Relaxed structures: In

The crystal structure of In at 1 GPa was changed from Pm-3m to Cmce, P21/m or bcc. The composition was held, and the atoms and the lattice relaxed at 1 GPa within each structure's symmetry.

In (Pm-3m), at 1 GPa, relaxed in PBEsol (GPAW):
{"group": "Pm-3m", "cell": {"a": 2.976}, "sites": [["In", "1b", 0.5, 0.5, 0.5]]}

In (Pm-3m), at 1 GPa, relaxed in vdW-DF2 (SIESTA):
{"group": "Pm-3m", "cell": {"a": 3.259}, "sites": [["In", "1b", 0.5, 0.5, 0.5]]}

In (Cmme), at 1 GPa, relaxed in PBE (VASP):
{"group": "Cmme", "cell": {"a": 6.591, "b": 9.893, "c": 3.28}, "sites": [["In", "4a", 0.25, 0, 0], ["In", "4g", 0, 0.25, 0.5016]]}

In (Pmmn), at 1 GPa, relaxed in PBE (VASP):
{"group": "Pmmn", "origin": 2, "cell": {"a": 3.242, "b": 4.975, "c": 3.318}, "sites": [["In", "2b", 0.25, 0.75, 0.2502]]}

In (Pmmn), at 1 GPa, relaxed in vdW-DF2 (SIESTA):
{"group": "Pmmn", "origin": 2, "cell": {"a": 3.438, "b": 5.525, "c": 3.41}, "sites": [["In", "2b", 0.25, 0.75, 0.7501]]}

In (Im-3m), at 1 GPa, relaxed in PBE (VASP):
{"group": "Im-3m", "cell": {"a": 3.78}, "sites": [["In", "2a", 0, 0, 0]]}

In (Im-3m), at 1 GPa, relaxed in PBEsol (GPAW):
{"group": "Im-3m", "cell": {"a": 3.679}, "sites": [["In", "2a", 0, 0, 0]]}

In (Im-3m), at 1 GPa, relaxed in r2SCAN (GPAW):
{"group": "Im-3m", "cell": {"a": 3.725}, "sites": [["In", "2a", 0, 0, 0]]}

In (Im-3m), at 1 GPa, relaxed in vdW-DF2 (SIESTA):
{"group": "Im-3m", "cell": {"a": 4.032}, "sites": [["In", "2a", 0, 0, 0]]}
